Relaxed structures: Al2Cu

A uniaxial stress strained Al2Cu along [1-100]. Positive strain is tensile. Indices refer to the conventional cell of the ordered crystal (P-3m1). On the cubic axes of the simpler crystal in which Al and Cu aren't told apart, [1-100] is of the type <211>. The atoms and the rest of the lattice relaxed, so that the only stress is the imposed one.

Al2Cu (P-3m1), relaxed in revPBE (SIESTA):
{"group": "P-3m1", "cell": {"a": 2.864, "c": 6.297}, "sites": [["Al", "2d", "1/3", "2/3", 0.3188], ["Cu", "1a", 0, 0, 0]]}

Al2Cu (P-3m1), +0.5% uniaxial strain along [1-100], relaxed in PBEsol (GPAW):
{"group": "C2/m", "cell": {"a": 4.957, "b": 2.844, "c": 6.158, "beta": 90.04}, "sites": [["Al", "4i", 0.167, 0.5, 0.6843], ["Cu", "2a", 0, 0, 0]]}

Al2Cu (P-3m1), +0.5% uniaxial strain along [1-100], relaxed in revPBE (SIESTA):
{"group": "C2/m", "cell": {"a": 4.986, "b": 2.861, "c": 6.292, "beta": 90.05}, "sites": [["Al", "4i", 0.1677, 0.5, 0.3187], ["Cu", "2a", 0, 0, 0]]}

Al2Cu (P-3m1), +1% uniaxial strain along [1-100], relaxed in PBEsol (GPAW):
{"group": "C2/m", "cell": {"a": 4.982, "b": 2.841, "c": 6.151, "beta": 90.05}, "sites": [["Al", "4i", 0.1675, 0.5, 0.6844], ["Cu", "2a", 0, 0, 0]]}

Al2Cu (P-3m1), +1% uniaxial strain along [1-100], relaxed in revPBE (SIESTA):
{"group": "C2/m", "cell": {"a": 5.011, "b": 2.856, "c": 6.285, "beta": 90.06}, "sites": [["Al", "4i", 0.1673, 0.5, 0.6814], ["Cu", "2a", 0, 0, 0]]}

Al2Cu (P-3m1), +1.5% uniaxial strain along [1-100], relaxed in PBEsol (GPAW):
{"group": "C2/m", "cell": {"a": 5.006, "b": 2.837, "c": 6.144, "beta": 90.06}, "sites": [["Al", "4i", 0.168, 0.5, 0.6846], ["Cu", "2a", 0, 0, 0]]}

Al2Cu (P-3m1), +1.5% uniaxial strain along [1-100], relaxed in r2SCAN (VASP):
{"group": "C2/m", "cell": {"a": 4.961, "b": 2.812, "c": 6.176, "beta": 90.03}, "sites": [["Al", "4i", 0.1684, 0.5, 0.3168], ["Cu", "2a", 0, 0, 0]]}

Al2Cu (P-3m1), +1.5% uniaxial strain along [1-100], relaxed in revPBE (SIESTA):
{"group": "C2/m", "cell": {"a": 5.036, "b": 2.853, "c": 6.279, "beta": 90.1}, "sites": [["Al", "4i", 0.1676, 0.5, 0.6816], ["Cu", "2a", 0, 0, 0]]}

Al2Cu (P-3m1), +1.5% uniaxial strain along [1-100], other dimensions held, relaxed in PBEsol (GPAW):
{"group": "C2/m", "cell": {"a": 5.006, "b": 2.848, "c": 6.168, "beta": 90.0}, "sites": [["Al", "4i", 0.1676, 0.5, 0.6847], ["Cu", "2a", 0, 0, 0]]}

Al2Cu (P-3m1), +1.5% uniaxial strain along [1-100], other dimensions held, relaxed in revPBE (SIESTA):
{"group": "C2/m", "cell": {"a": 5.036, "b": 2.865, "c": 6.297, "beta": 90.0}, "sites": [["Al", "4i", 0.1676, 0.5, 0.6817], ["Cu", "2a", 0, 0, 0]]}
